Relaxed structures: SnH4

In SnH4, every Sn atom was replaced by Ti, Ge or Pb. Each began in the structure of SnH4, and the atoms and the lattice relaxed within its symmetry.

SnH4 (Cmcm), unstable to distortion according to a learned potential, relaxed in PBEsol (VASP):
{"group": "Cmcm", "cell": {"a": 4.197, "b": 10.912, "c": 4.483}, "sites": [["H", "4c", 0, 0.4461, 0.25], ["H", "4c", 0, 0.4817, 0.75], ["H", "8f", 0, 0.0356, 0.0068], ["Sn", "4c", 0, 0.26, 0.75]]}

SnH4 (Cmcm), unstable to distortion according to a learned potential, relaxed in LDA (SIESTA):
{"group": "Cmcm", "cell": {"a": 4.183, "b": 10.345, "c": 4.448}, "sites": [["H", "4c", 0, 0.4455, 0.25], ["H", "4c", 0, 0.4742, 0.75], ["H", "8f", 0, 0.04, 0.0064], ["Sn", "4c", 0, 0.2495, 0.75]]}

GeH4 (Cmcm), unstable to distortion according to a learned potential, relaxed in PBEsol (VASP):
{"group": "Cmcm", "cell": {"a": 3.873, "b": 9.825, "c": 4.156}, "sites": [["Ge", "4c", 0, 0.2494, 0.75], ["H", "4c", 0, 0.4478, 0.25], ["H", "4c", 0, 0.4716, 0.75], ["H", "8f", 0, 0.0402, 0.0044]]}

GeH4 (Cmcm), unstable to distortion according to a learned potential, relaxed in LDA (SIESTA):
{"group": "Cmcm", "cell": {"a": 3.852, "b": 9.464, "c": 4.13}, "sites": [["Ge", "4c", 0, 0.247, 0.75], ["H", "4c", 0, 0.4429, 0.25], ["H", "4c", 0, 0.4692, 0.75], ["H", "8f", 0, 0.0439, 0.0057]]}

PbH4 (Cmcm), unstable to distortion according to a learned potential, relaxed in PBEsol (VASP):
{"group": "Cmcm", "cell": {"a": 3.914, "b": 11.926, "c": 4.926}, "sites": [["H", "4c", 0, 0.4374, 0.25], ["H", "4c", 0, 0.4974, 0.75], ["H", "8f", 0, 0.0321, 0.0107], ["Pb", "4c", 0, 0.2842, 0.75]]}

PbH4 (Cmcm), unstable to distortion according to a learned potential, relaxed in LDA (SIESTA):
{"group": "Cmcm", "cell": {"a": 3.901, "b": 11.196, "c": 4.844}, "sites": [["H", "4c", 0, 0.4297, 0.25], ["H", "4c", 0, 0.4964, 0.75], ["H", "8f", 0, 0.0361, 0.0148], ["Pb", "4c", 0, 0.2861, 0.75]]}

PbH4 (Cmcm), held on the lattice of SnH4, relaxed in PBEsol (VASP):
{"group": "Cmcm", "cell": {"a": 4.197, "b": 10.908, "c": 4.482}, "sites": [["H", "4c", 0, 0.4343, 0.25], ["H", "4c", 0, 0.4932, 0.75], ["H", "8f", 0, 0.0354, 0.0104], ["Pb", "4c", 0, 0.2782, 0.75]]}

PbH4 (Cmcm), held on the lattice of SnH4, relaxed in LDA (SIESTA):
{"group": "Cmcm", "cell": {"a": 4.182, "b": 10.345, "c": 4.448}, "sites": [["H", "4c", 0, 0.4303, 0.25], ["H", "4c", 0, 0.4893, 0.75], ["H", "8f", 0, 0.0393, 0.0141], ["Pb", "4c", 0, 0.2713, 0.75]]}
